Hg2MgZn7Se2Te8 (Cm)

Hg2MgZn7Se2Te8 was derived from HgZn4SeTe4 (R3m; itself made from ZnTe by substitution) by replacing 12.5% of the Zn by Mg in an ordered pattern.

How was it computed?
Structure relaxed by PBEsol in the program VASP. Also run on that structure: the hybrid HSE06 (VASP).

Computing times, on virtual CPUs of a shared Intel Xeon server
Method | k-points | One run
PBEsol (VASP) | 5×3×5 | 3.9 min on 6 CPUs
r2SCAN (VASP) | 5×3×5 | 5.1 min on 12 CPUs
HSE06 (VASP) | 3×2×3 | 10 min on 16 CPUs
One run is the wall time to compute the 20-atom cell from scratch, at fixed geometry with those k-points, plus any analysis of its bands, orbitals and charges, which differs between methods.

Spin-orbit coupling is left out of the properties listed below, though the crystal holds Hg and Te.

What does the calculation predict?
Property | Method and value
Band gap (eV) | PBEsol gives 0.21, HSE06 gives 1.12
Formation energy (eV/atom) | PBEsol gives −0.424
Volume per atom (Å³) | PBEsol gives 28.48

The PBEsol gap is so narrow that the bands may be crossed or inverted.

What is known of its stability?
At 0 K, the machine-learned potential PET-OMat-S finds no imaginary vibration in a supercell of 40 atoms. Its PBEsol energy of mixing from HgZn4SeTe4 and HgMg4SeTe4 in the R3m structure is −13 meV/atom.

Where are the atoms?
The crystal is monoclinic (Cm). Its primitive cell in POSCAR format:
Hg2MgZn7Se2Te8
1.0
-4.3218 0 0
0 -7.4722 -0.0038
2.1609 1.2542 17.6404
Mg Zn Se Te Hg
1 7 2 8 2
Direct
0.3397 0.4469 0.6794
0.8417 0.9484 0.6835
0.2525 0.7537 0.5051
0.7516 0.2477 0.5032
0.1524 0.0505 0.3049
0.6535 0.5502 0.307
0.0537 0.3506 0.1074
0.5541 0.851 0.1082
0.3219 0.7862 0.6439
0.8209 0.2622 0.6418
0.4184 0.474 0.8367
0.9163 0.9717 0.8326
0.2266 0.0755 0.4532
0.7281 0.5761 0.4563
0.1284 0.3763 0.2568
0.6285 0.8749 0.2571
0.03 0.677 0.0599
0.5294 0.1753 0.0588
0.4506 0.1492 0.9012
0.9515 0.6526 0.9031